Relaxed structures: Hf2TaZrS8

In Hf2TaZrS8, every Zr atom was replaced by V, Nb or Pt. Each began in the structure of Hf2TaZrS8, and the atoms and the lattice relaxed within its symmetry.

Hf2TaZrS8 (P3m1), relaxed in optB88-vdW (VASP):
{"group": "P3m1", "cell": {"a": 3.584, "c": 23.527}, "sites": [["Hf", "1a", 0, 0, 0.2499], ["Hf", "1a", 0, 0, 0.9986], ["S", "1b", "1/3", "2/3", 0.0612], ["S", "1b", "1/3", "2/3", 0.3125], ["S", "1b", "1/3", "2/3", 0.5654], ["S", "1b", "1/3", "2/3", 0.8115], ["S", "1c", "2/3", "1/3", 0.1872], ["S", "1c", "2/3", "1/3", 0.4377], ["S", "1c", "2/3", "1/3", 0.6886], ["S", "1c", "2/3", "1/3", 0.9358], ["Ta", "1a", 0, 0, 0.75], ["Zr", "1a", 0, 0, 0.5014]]}

Hf2TaZrS8 (P3m1), relaxed in vdW-DF2 (VASP):
{"group": "P3m1", "cell": {"a": 3.691, "c": 24.245}, "sites": [["Hf", "1a", 0, 0, 0.2498], ["Hf", "1a", 0, 0, 0.9987], ["S", "1b", "1/3", "2/3", 0.059], ["S", "1b", "1/3", "2/3", 0.3102], ["S", "1b", "1/3", "2/3", 0.5629], ["S", "1b", "1/3", "2/3", 0.8096], ["S", "1c", "2/3", "1/3", 0.1894], ["S", "1c", "2/3", "1/3", 0.4399], ["S", "1c", "2/3", "1/3", 0.6908], ["S", "1c", "2/3", "1/3", 0.9382], ["Ta", "1a", 0, 0, 0.7502], ["Zr", "1a", 0, 0, 0.5014]]}

Hf2TaZrS8 (P3m1), relaxed in vdW-DF-C09 (SIESTA):
{"group": "P3m1", "cell": {"a": 3.527, "c": 22.711}, "sites": [["Hf", "1a", 0, 0, 0.2498], ["Hf", "1a", 0, 0, 0.998], ["S", "1b", "1/3", "2/3", 0.0634], ["S", "1b", "1/3", "2/3", 0.3152], ["S", "1b", "1/3", "2/3", 0.5689], ["S", "1b", "1/3", "2/3", 0.8142], ["S", "1c", "2/3", "1/3", 0.1843], ["S", "1c", "2/3", "1/3", 0.4354], ["S", "1c", "2/3", "1/3", 0.6861], ["S", "1c", "2/3", "1/3", 0.9324], ["Ta", "1a", 0, 0, 0.7501], ["Zr", "1a", 0, 0, 0.5021]]}

Hf2TaVS8 (P3m1), spin-polarized, unstable to distortion according to a learned potential, relaxed in rVV10 (our DFT code):
{"group": "P3m1", "cell": {"a": 3.528, "c": 23.215}, "sites": [["Hf", "1a", 0, 0, 0.2551], ["Hf", "1a", 0, 0, 0.9987], ["S", "1b", "1/3", "2/3", 0.0639], ["S", "1b", "1/3", "2/3", 0.3203], ["S", "1b", "1/3", "2/3", 0.5595], ["S", "1b", "1/3", "2/3", 0.8087], ["S", "1c", "2/3", "1/3", 0.1897], ["S", "1c", "2/3", "1/3", 0.444], ["S", "1c", "2/3", "1/3", 0.6807], ["S", "1c", "2/3", "1/3", 0.9332], ["Ta", "1a", 0, 0, 0.7446], ["V", "1a", 0, 0, 0.5015]]}

Hf2TaVS8 (P3m1), spin-polarized, unstable to distortion according to a learned potential, relaxed in vdW-DF2 (VASP):
{"group": "P3m1", "cell": {"a": 3.609, "c": 24.042}, "sites": [["Hf", "1a", 0, 0, 0.2545], ["Hf", "1a", 0, 0, 0.9989], ["S", "1b", "1/3", "2/3", 0.061], ["S", "1b", "1/3", "2/3", 0.3167], ["S", "1b", "1/3", "2/3", 0.5576], ["S", "1b", "1/3", "2/3", 0.8066], ["S", "1c", "2/3", "1/3", 0.192], ["S", "1c", "2/3", "1/3", 0.446], ["S", "1c", "2/3", "1/3", 0.6838], ["S", "1c", "2/3", "1/3", 0.9363], ["Ta", "1a", 0, 0, 0.7451], ["V", "1a", 0, 0, 0.5015]]}

Hf2TaNbS8 (P3m1), relaxed in rVV10 (our DFT code):
{"group": "P3m1", "cell": {"a": 3.544, "c": 23.499}, "sites": [["Hf", "1a", 0, 0, 0.2516], ["Hf", "1a", 0, 0, 0.9987], ["Nb", "1a", 0, 0, 0.5013], ["S", "1b", "1/3", "2/3", 0.0628], ["S", "1b", "1/3", "2/3", 0.3158], ["S", "1b", "1/3", "2/3", 0.5648], ["S", "1b", "1/3", "2/3", 0.8114], ["S", "1c", "2/3", "1/3", 0.1873], ["S", "1c", "2/3", "1/3", 0.438], ["S", "1c", "2/3", "1/3", 0.6856], ["S", "1c", "2/3", "1/3", 0.9343], ["Ta", "1a", 0, 0, 0.7485]]}

Hf2TaNbS8 (P3m1), relaxed in vdW-DF2 (VASP):
{"group": "P3m1", "cell": {"a": 3.626, "c": 24.314}, "sites": [["Hf", "1a", 0, 0, 0.2514], ["Hf", "1a", 0, 0, 0.9988], ["Nb", "1a", 0, 0, 0.5012], ["S", "1b", "1/3", "2/3", 0.0601], ["S", "1b", "1/3", "2/3", 0.3128], ["S", "1b", "1/3", "2/3", 0.5622], ["S", "1b", "1/3", "2/3", 0.809], ["S", "1c", "2/3", "1/3", 0.19], ["S", "1c", "2/3", "1/3", 0.4404], ["S", "1c", "2/3", "1/3", 0.6882], ["S", "1c", "2/3", "1/3", 0.9373], ["Ta", "1a", 0, 0, 0.7486]]}

Hf2TaPtS8 (P3m1), relaxed in rVV10 (our DFT code):
{"group": "P3m1", "cell": {"a": 3.59, "c": 22.827}, "sites": [["Hf", "1a", 0, 0, 0.2572], ["Hf", "1a", 0, 0, 0.9984], ["Pt", "1a", 0, 0, 0.5019], ["S", "1b", "1/3", "2/3", 0.0636], ["S", "1b", "1/3", "2/3", 0.3226], ["S", "1b", "1/3", "2/3", 0.557], ["S", "1b", "1/3", "2/3", 0.8064], ["S", "1c", "2/3", "1/3", 0.192], ["S", "1c", "2/3", "1/3", 0.4467], ["S", "1c", "2/3", "1/3", 0.6786], ["S", "1c", "2/3", "1/3", 0.9331], ["Ta", "1a", 0, 0, 0.7425]]}

Hf2TaPtS8 (P3m1), relaxed in optB88-vdW (VASP):
{"group": "P3m1", "cell": {"a": 3.561, "c": 22.938}, "sites": [["Hf", "1a", 0, 0, 0.2569], ["Hf", "1a", 0, 0, 0.9985], ["Pt", "1a", 0, 0, 0.5018], ["S", "1b", "1/3", "2/3", 0.0632], ["S", "1b", "1/3", "2/3", 0.3218], ["S", "1b", "1/3", "2/3", 0.5565], ["S", "1b", "1/3", "2/3", 0.8063], ["S", "1c", "2/3", "1/3", 0.1922], ["S", "1c", "2/3", "1/3", 0.4471], ["S", "1c", "2/3", "1/3", 0.6792], ["S", "1c", "2/3", "1/3", 0.9337], ["Ta", "1a", 0, 0, 0.7428]]}

Hf2TaPtS8 (P3m1), relaxed in vdW-DF2 (VASP):
{"group": "P3m1", "cell": {"a": 3.663, "c": 23.775}, "sites": [["Hf", "1a", 0, 0, 0.2557], ["Hf", "1a", 0, 0, 0.9987], ["Pt", "1a", 0, 0, 0.5016], ["S", "1b", "1/3", "2/3", 0.0608], ["S", "1b", "1/3", "2/3", 0.3179], ["S", "1b", "1/3", "2/3", 0.5554], ["S", "1b", "1/3", "2/3", 0.8051], ["S", "1c", "2/3", "1/3", 0.1936], ["S", "1c", "2/3", "1/3", 0.4477], ["S", "1c", "2/3", "1/3", 0.6829], ["S", "1c", "2/3", "1/3", 0.9365], ["Ta", "1a", 0, 0, 0.744]]}

Hf2TaPtS8 (P3m1), relaxed in vdW-DF-C09 (SIESTA):
{"group": "P3m1", "cell": {"a": 3.508, "c": 22.039}, "sites": [["Hf", "1a", 0, 0, 0.2579], ["Hf", "1a", 0, 0, 0.9983], ["Pt", "1a", 0, 0, 0.502], ["S", "1b", "1/3", "2/3", 0.066], ["S", "1b", "1/3", "2/3", 0.326], ["S", "1b", "1/3", "2/3", 0.5595], ["S", "1b", "1/3", "2/3", 0.8082], ["S", "1c", "2/3", "1/3", 0.1902], ["S", "1c", "2/3", "1/3", 0.4444], ["S", "1c", "2/3", "1/3", 0.6754], ["S", "1c", "2/3", "1/3", 0.9303], ["Ta", "1a", 0, 0, 0.7419]]}

Hf2TaVS8 (P3m1), held on the lattice of Hf2TaZrS8, spin-polarized, relaxed in r2SCAN+rVV10 (our DFT code):
{"group": "P3m1", "cell": {"a": 3.576, "c": 23.523}, "sites": [["Hf", "1a", 0, 0, 0.2554], ["Hf", "1a", 0, 0, 0.9982], ["S", "1b", "1/3", "2/3", 0.0602], ["S", "1b", "1/3", "2/3", 0.3175], ["S", "1b", "1/3", "2/3", 0.5583], ["S", "1b", "1/3", "2/3", 0.8046], ["S", "1c", "2/3", "1/3", 0.1929], ["S", "1c", "2/3", "1/3", 0.4477], ["S", "1c", "2/3", "1/3", 0.6833], ["S", "1c", "2/3", "1/3", 0.9356], ["Ta", "1a", 0, 0, 0.7438], ["V", "1a", 0, 0, 0.5025]]}

Hf2TaVS8 (P3m1), held on the lattice of Hf2TaZrS8, spin-polarized, relaxed in rVV10 (our DFT code):
{"group": "P3m1", "cell": {"a": 3.614, "c": 23.432}, "sites": [["Hf", "1a", 0, 0, 0.2555], ["Hf", "1a", 0, 0, 0.9983], ["S", "1b", "1/3", "2/3", 0.0614], ["S", "1b", "1/3", "2/3", 0.3187], ["S", "1b", "1/3", "2/3", 0.5583], ["S", "1b", "1/3", "2/3", 0.8061], ["S", "1c", "2/3", "1/3", 0.1921], ["S", "1c", "2/3", "1/3", 0.4466], ["S", "1c", "2/3", "1/3", 0.6823], ["S", "1c", "2/3", "1/3", 0.9348], ["Ta", "1a", 0, 0, 0.744], ["V", "1a", 0, 0, 0.502]]}

Hf2TaVS8 (P3m1), held on the lattice of Hf2TaZrS8, spin-polarized, relaxed in vdW-DF2 (VASP):
{"group": "P3m1", "cell": {"a": 3.691, "c": 24.234}, "sites": [["Hf", "1a", 0, 0, 0.2549], ["Hf", "1a", 0, 0, 0.9985], ["S", "1b", "1/3", "2/3", 0.0588], ["S", "1b", "1/3", "2/3", 0.3153], ["S", "1b", "1/3", "2/3", 0.5564], ["S", "1b", "1/3", "2/3", 0.8042], ["S", "1c", "2/3", "1/3", 0.1941], ["S", "1c", "2/3", "1/3", 0.4483], ["S", "1c", "2/3", "1/3", 0.6852], ["S", "1c", "2/3", "1/3", 0.9377], ["Ta", "1a", 0, 0, 0.7446], ["V", "1a", 0, 0, 0.5019]]}
